Relaxed structures: TiTa3NbC5

Biaxial strain was applied to TiTa3NbC5 in the (10-10) plane. Positive strain is tensile. The atoms and the rest of the lattice relaxed, so that the only stress is the imposed one.

TiTa3NbC5 (R3m), relaxed in PBE (VASP):
{"group": "R3m", "cell": {"a": 3.152, "c": 38.499}, "sites": [["C", "3a", 0, 0, 0.0993], ["C", "3a", 0, 0, 0.3013], ["C", "3a", 0, 0, 0.5], ["C", "3a", 0, 0, 0.6992], ["C", "3a", 0, 0, 0.9003], ["Nb", "3a", 0, 0, 0.6012], ["Ta", "3a", 0, 0, 0.2004], ["Ta", "3a", 0, 0, 0.3988], ["Ta", "3a", 0, 0, 0.7996], ["Ti", "3a", 0, 0, 0.9998]]}

TiTa3NbC5 (R3m), +0.75% biaxial strain in the (10-10) plane, relaxed in PBE (VASP):
{"group": "Cm", "cell": {"a": 5.435, "b": 3.176, "c": 13.059, "beta": 98.09}, "sites": [["C", "2a", 0, 0.5, 0.5001], ["C", "2a", 0.0996, 0, 0.2979], ["C", "2a", 0.1997, 0.5, 0.0977], ["C", "2a", 0.3008, 0, 0.9037], ["C", "2a", 0.4, 0.5, 0.7009], ["Nb", "2a", 0.1009, 0.5, 0.8036], ["Ta", "2a", 0.2003, 0, 0.6013], ["Ta", "2a", 0.2998, 0.5, 0.399], ["Ta", "2a", 0.3991, 0, 0.1966], ["Ti", "2a", 0.4998, 0.5, 0.9994]]}

TiTa3NbC5 (R3m), +2.25% biaxial strain in the (10-10) plane, relaxed in PBE (VASP):
{"group": "Cm", "cell": {"a": 5.387, "b": 3.223, "c": 13.253, "beta": 98.09}, "sites": [["C", "2a", 0.1002, 0, 0.2981], ["C", "2a", 0.2008, 0.5, 0.0983], ["C", "2a", 0.2998, 0, 0.9033], ["C", "2a", 0.3993, 0.5, 0.7005], ["C", "2a", 0.5, 0, 0.5], ["Nb", "2a", 0.1002, 0.5, 0.8033], ["Ta", "2a", 0.2001, 0, 0.6011], ["Ta", "2a", 0.3001, 0.5, 0.399], ["Ta", "2a", 0.3998, 0, 0.1969], ["Ti", "2a", 0.4997, 0.5, 0.9994]]}
